Crystal record: Pb7Si2C3 (Cm)

Pb7Si2C3 was derived from Ge7Si2C3 (Cm; itself made from Ge by substitution) by replacing Ge by Pb.

Method
We optimised the atoms and lattice with plane-wave r2SCAN in VASP, keeping the symmetry. For comparison we relaxed it with PBEsol (VASP).

Computing times, on virtual CPUs of a shared Intel Xeon server
Method | k-points | One run
r2SCAN (VASP) | 8×8×8 | 7.6 min on 16 CPUs
PBEsol (VASP) | 8×8×8 | 3.6 min on 16 CPUs
OFR2 (VASP) | 8×8×8 | 38 min on 16 CPUs
One run is the wall time to compute the 12-atom cell from scratch, at fixed geometry with those k-points, plus any analysis of its bands, orbitals and charges, which differs between methods.

An atom moved by 1.5 Å as the cell relaxed, so its bonds may not be those that it was built with. The cell's proportions changed by 56% as it relaxed. A machine-learned potential finds that this structure, once disturbed, distorts and gains at least 17 meV per atom. The formation energy's elemental references include diamond-cubic C. The density of states is a broadened average over interpolated bands, and can be 20% or more from the value at the Fermi level itself.

Properties
Property | r2SCAN | PBEsol
Formation energy (eV/atom) | 0.941 | 1.008
Volume per atom (Å³) | 26.04 | 25.23
Density of states within 0.4 eV of E_F (states/eV per atom) | 0.26 | 0.32

It has no band gap in r2SCAN, and the states at the Fermi level are mainly Pb p and Si p. The machine-learned potential MACE-MPA-0 has no result, as it relaxes the crystal to another structure.

Stability
In r2SCAN it is unstable against its elements.

Structure
The crystal is monoclinic (Cm). Its primitive cell in POSCAR format:
Pb7Si2C3
1.0
0 -3.7437 0
-6.3238 1.8718 1.0735
0.0844 1.8718 -13.2141
C Si Pb
3 2 7
Direct
0.6293 0.8972 0.3614
0.9987 0.5011 0.4964
0.7112 0.6611 0.7614
0.3552 0.0763 0.634
0.2519 0.2963 0.2075
0.9982 0.9435 0.0529
0.4556 0.7163 0.1948
0.1404 0.8296 0.4513
0.5347 0.4713 0.5981
0.9061 0.0275 0.7847
0.2176 0.5773 0.858
0.801 0.2526 0.3495